Relaxed structures: TiAl

In TiAl, a fraction x of the Al atoms was replaced by Ag. Every composition used one cell of 8 atoms with 4 of these sites, and the atoms and the lattice relaxed.

TiAl (P4/mmm), relaxed in r2SCAN+D3(BJ)-ATM (our DFT code):
{"group": "P4/mmm", "cell": {"a": 2.8, "c": 4.046}, "sites": [["Al", "1d", 0.5, 0.5, 0.5], ["Ti", "1a", 0, 0, 0]]}

Ti4Al3Ag (I4/mmm), relaxed in PBEsol (our DFT code):
{"group": "I4/mmm", "cell": {"a": 5.593, "c": 8.133}, "sites": [["Ag", "2b", 0, 0, 0.5], ["Al", "2a", 0, 0, 0], ["Al", "4c", 0, 0.5, 0], ["Ti", "8f", 0.25, 0.25, 0.25]]}

Ti4Al3Ag (I4/mmm), relaxed in HSE06 (our DFT code):
{"group": "I4/mmm", "cell": {"a": 5.654, "c": 8.117}, "sites": [["Ag", "2b", 0, 0, 0.5], ["Al", "2a", 0, 0, 0], ["Al", "4c", 0, 0.5, 0], ["Ti", "8f", 0.25, 0.25, 0.25]]}

Ti2AlAg (P4/mmm), relaxed in r2SCAN (our DFT code):
{"group": "P4/mmm", "cell": {"a": 3.931, "c": 4.234}, "sites": [["Ag", "1b", 0, 0, 0.5], ["Al", "1d", 0.5, 0.5, 0.5], ["Ti", "2f", 0, 0.5, 0]]}

Ti2AlAg (P4/mmm), relaxed in PBEsol (our DFT code):
{"group": "P4/mmm", "cell": {"a": 3.879, "c": 4.247}, "sites": [["Ag", "1b", 0, 0, 0.5], ["Al", "1d", 0.5, 0.5, 0.5], ["Ti", "2f", 0, 0.5, 0]]}

Ti2AlAg (P4/mmm), relaxed in SG4 (VASP):
{"group": "P4/mmm", "cell": {"a": 3.89, "c": 4.234}, "sites": [["Ag", "1b", 0, 0, 0.5], ["Al", "1d", 0.5, 0.5, 0.5], ["Ti", "2f", 0, 0.5, 0]]}

Ti2AlAg (P4/mmm), relaxed in r2SCAN+D3(BJ)-ATM (our DFT code):
{"group": "P4/mmm", "cell": {"a": 3.906, "c": 4.238}, "sites": [["Ag", "1b", 0, 0, 0.5], ["Al", "1d", 0.5, 0.5, 0.5], ["Ti", "2f", 0, 0.5, 0]]}

Ti2AlAg (P4/mmm), relaxed in HSE06 (our DFT code):
{"group": "P4/mmm", "cell": {"a": 3.943, "c": 4.218}, "sites": [["Ag", "1b", 0, 0, 0.5], ["Al", "1d", 0.5, 0.5, 0.5], ["Ti", "2f", 0, 0.5, 0]]}

Ti2AlAg (P4/mmm), relaxed in LDA (CP2K):
{"group": "P4/mmm", "cell": {"a": 3.819, "c": 4.242}, "sites": [["Ag", "1b", 0, 0, 0.5], ["Al", "1d", 0.5, 0.5, 0.5], ["Ti", "2f", 0, 0.5, 0]]}

Ti4AlAg3 (I4/mmm), relaxed in PBEsol (our DFT code):
{"group": "I4/mmm", "cell": {"a": 5.568, "c": 8.351}, "sites": [["Ag", "2b", 0, 0, 0.5], ["Ag", "4c", 0, 0.5, 0], ["Al", "2a", 0, 0, 0], ["Ti", "8f", 0.25, 0.25, 0.25]]}

Ti4AlAg3 (I4/mmm), relaxed in HSE06 (our DFT code):
{"group": "I4/mmm", "cell": {"a": 5.635, "c": 8.426}, "sites": [["Ag", "2b", 0, 0, 0.5], ["Ag", "4c", 0, 0.5, 0], ["Al", "2a", 0, 0, 0], ["Ti", "8f", 0.25, 0.25, 0.25]]}

TiAg (P4/mmm), relaxed in r2SCAN (our DFT code):
{"group": "P4/mmm", "cell": {"a": 2.812, "c": 4.243}, "sites": [["Ag", "1d", 0.5, 0.5, 0.5], ["Ti", "1a", 0, 0, 0]]}

TiAg (P4/mmm), relaxed in r2SCAN+D3(BJ)-ATM (our DFT code):
{"group": "P4/mmm", "cell": {"a": 2.799, "c": 4.234}, "sites": [["Ag", "1d", 0.5, 0.5, 0.5], ["Ti", "1a", 0, 0, 0]]}

TiAg (P4/mmm), relaxed in HSE06 (our DFT code):
{"group": "P4/mmm", "cell": {"a": 2.796, "c": 4.325}, "sites": [["Ag", "1d", 0.5, 0.5, 0.5], ["Ti", "1a", 0, 0, 0]]}
